Relaxed structures: Zr2N2Te

Biaxial strain was applied to Zr2N2Te in the (001) plane. Positive strain is tensile. Indices refer to the conventional cell of the ordered crystal (Immm). The atoms and the rest of the lattice relaxed, so that the only stress is the imposed one.

Zr2N2Te (Immm), unstable to distortion according to a learned potential, relaxed in HSE06 (VASP):
{"group": "Immm", "cell": {"a": 3.73, "b": 4.099, "c": 12.716}, "sites": [["N", "4j", 0, 0.5, 0.2327], ["Te", "2b", 0, 0.5, 0.5], ["Zr", "4i", 0, 0, 0.1831]]}

Zr2N2Te (Immm), unstable to distortion according to a learned potential, relaxed in PBEsol (VASP):
{"group": "Immm", "cell": {"a": 3.716, "b": 4.105, "c": 12.61}, "sites": [["N", "4j", 0, 0.5, 0.2314], ["Te", "2b", 0, 0.5, 0.5], ["Zr", "4i", 0, 0, 0.1832]]}

Zr2N2Te (Immm), unstable to distortion according to a learned potential, relaxed in SOGGA11 (VASP):
{"group": "Immm", "cell": {"a": 3.726, "b": 4.079, "c": 12.76}, "sites": [["N", "4j", 0, 0.5, 0.2329], ["Te", "2b", 0, 0.5, 0.5], ["Zr", "4i", 0, 0, 0.1835]]}

Zr2N2Te (Immm), unstable to distortion according to a learned potential, relaxed in LDA (GPAW):
{"group": "Immm", "cell": {"a": 3.681, "b": 4.054, "c": 12.488}, "sites": [["N", "4j", 0, 0.5, 0.232], ["Te", "2b", 0, 0.5, 0.5], ["Zr", "4i", 0, 0, 0.1829]]}

Zr2N2Te (Immm), +1% biaxial strain in the (001) plane, relaxed in HSE06 (VASP):
{"group": "Immm", "cell": {"a": 3.768, "b": 4.14, "c": 12.617}, "sites": [["N", "4j", 0, 0.5, 0.2325], ["Te", "2b", 0, 0.5, 0.5], ["Zr", "4i", 0, 0, 0.1841]]}

Zr2N2Te (Immm), +1% biaxial strain in the (001) plane, relaxed in PBEsol (VASP):
{"group": "Immm", "cell": {"a": 3.753, "b": 4.146, "c": 12.502}, "sites": [["N", "4j", 0, 0.5, 0.2311], ["Te", "2b", 0, 0.5, 0.5], ["Zr", "4i", 0, 0, 0.1843]]}

Zr2N2Te (Immm), +1% biaxial strain in the (001) plane, relaxed in r2SCAN (VASP):
{"group": "Immm", "cell": {"a": 3.782, "b": 4.164, "c": 12.648}, "sites": [["N", "4j", 0, 0.5, 0.2318], ["Te", "2b", 0, 0.5, 0.5], ["Zr", "4i", 0, 0, 0.1841]]}

Zr2N2Te (Immm), +1% biaxial strain in the (001) plane, relaxed in SOGGA11 (VASP):
{"group": "Immm", "cell": {"a": 3.763, "b": 4.121, "c": 12.647}, "sites": [["N", "4j", 0, 0.5, 0.2325], ["Te", "2b", 0, 0.5, 0.5], ["Zr", "4i", 0, 0, 0.1846]]}

Zr2N2Te (Immm), +2% biaxial strain in the (001) plane, relaxed in HSE06 (VASP):
{"group": "Immm", "cell": {"a": 3.805, "b": 4.181, "c": 12.518}, "sites": [["N", "4j", 0, 0.5, 0.2323], ["Te", "2b", 0, 0.5, 0.5], ["Zr", "4i", 0, 0, 0.1852]]}

Zr2N2Te (Immm), +2% biaxial strain in the (001) plane, relaxed in PBEsol (VASP):
{"group": "Immm", "cell": {"a": 3.79, "b": 4.187, "c": 12.396}, "sites": [["N", "4j", 0, 0.5, 0.2309], ["Te", "2b", 0, 0.5, 0.5], ["Zr", "4i", 0, 0, 0.1855]]}

Zr2N2Te (Immm), +2% biaxial strain in the (001) plane, relaxed in r2SCAN (VASP):
{"group": "Immm", "cell": {"a": 3.819, "b": 4.206, "c": 12.549}, "sites": [["N", "4j", 0, 0.5, 0.2316], ["Te", "2b", 0, 0.5, 0.5], ["Zr", "4i", 0, 0, 0.1852]]}

Zr2N2Te (Immm), +2% biaxial strain in the (001) plane, relaxed in SOGGA11 (VASP):
{"group": "Immm", "cell": {"a": 3.8, "b": 4.162, "c": 12.536}, "sites": [["N", "4j", 0, 0.5, 0.2321], ["Te", "2b", 0, 0.5, 0.5], ["Zr", "4i", 0, 0, 0.1858]]}

Zr2N2Te (Immm), +3% biaxial strain in the (001) plane, relaxed in HSE06 (VASP):
{"group": "Immm", "cell": {"a": 3.842, "b": 4.222, "c": 12.42}, "sites": [["N", "4j", 0, 0.5, 0.232], ["Te", "2b", 0, 0.5, 0.5], ["Zr", "4i", 0, 0, 0.1863]]}

Zr2N2Te (Immm), +3% biaxial strain in the (001) plane, relaxed in PBEsol (VASP):
{"group": "Immm", "cell": {"a": 3.828, "b": 4.228, "c": 12.29}, "sites": [["N", "4j", 0, 0.5, 0.2306], ["Te", "2b", 0, 0.5, 0.5], ["Zr", "4i", 0, 0, 0.1867]]}

Zr2N2Te (Immm), +3% biaxial strain in the (001) plane, relaxed in r2SCAN (VASP):
{"group": "Immm", "cell": {"a": 3.857, "b": 4.247, "c": 12.452}, "sites": [["N", "4j", 0, 0.5, 0.2313], ["Te", "2b", 0, 0.5, 0.5], ["Zr", "4i", 0, 0, 0.1863]]}

Zr2N2Te (Immm), +3% biaxial strain in the (001) plane, relaxed in SOGGA11 (VASP):
{"group": "Immm", "cell": {"a": 3.838, "b": 4.203, "c": 12.428}, "sites": [["N", "4j", 0, 0.5, 0.2317], ["Te", "2b", 0, 0.5, 0.5], ["Zr", "4i", 0, 0, 0.187]]}

Zr2N2Te (Immm), +3% biaxial strain in the (001) plane, relaxed in LDA (GPAW):
{"group": "Immm", "cell": {"a": 3.791, "b": 4.176, "c": 12.172}, "sites": [["N", "4j", 0, 0.5, 0.2311], ["Te", "2b", 0, 0.5, 0.5], ["Zr", "4i", 0, 0, 0.1864]]}

Zr2N2Te (Immm), +3% biaxial strain in the (001) plane, other dimensions held, relaxed in HSE06 (VASP):
{"group": "Immm", "cell": {"a": 3.842, "b": 4.222, "c": 12.715}, "sites": [["N", "4j", 0, 0.5, 0.2335], ["Te", "2b", 0, 0.5, 0.5], ["Zr", "4i", 0, 0, 0.1863]]}

Zr2N2Te (Immm), +3% biaxial strain in the (001) plane, other dimensions held, relaxed in PBEsol (VASP):
{"group": "Immm", "cell": {"a": 3.828, "b": 4.228, "c": 12.61}, "sites": [["N", "4j", 0, 0.5, 0.2322], ["Te", "2b", 0, 0.5, 0.5], ["Zr", "4i", 0, 0, 0.1866]]}

Zr2N2Te (Immm), +3% biaxial strain in the (001) plane, other dimensions held, relaxed in r2SCAN (VASP):
{"group": "Immm", "cell": {"a": 3.857, "b": 4.247, "c": 12.748}, "sites": [["N", "4j", 0, 0.5, 0.2328], ["Te", "2b", 0, 0.5, 0.5], ["Zr", "4i", 0, 0, 0.1863]]}

Zr2N2Te (Immm), +3% biaxial strain in the (001) plane, other dimensions held, relaxed in SOGGA11 (VASP):
{"group": "Immm", "cell": {"a": 3.838, "b": 4.203, "c": 12.76}, "sites": [["N", "4j", 0, 0.5, 0.2332], ["Te", "2b", 0, 0.5, 0.5], ["Zr", "4i", 0, 0, 0.1869]]}
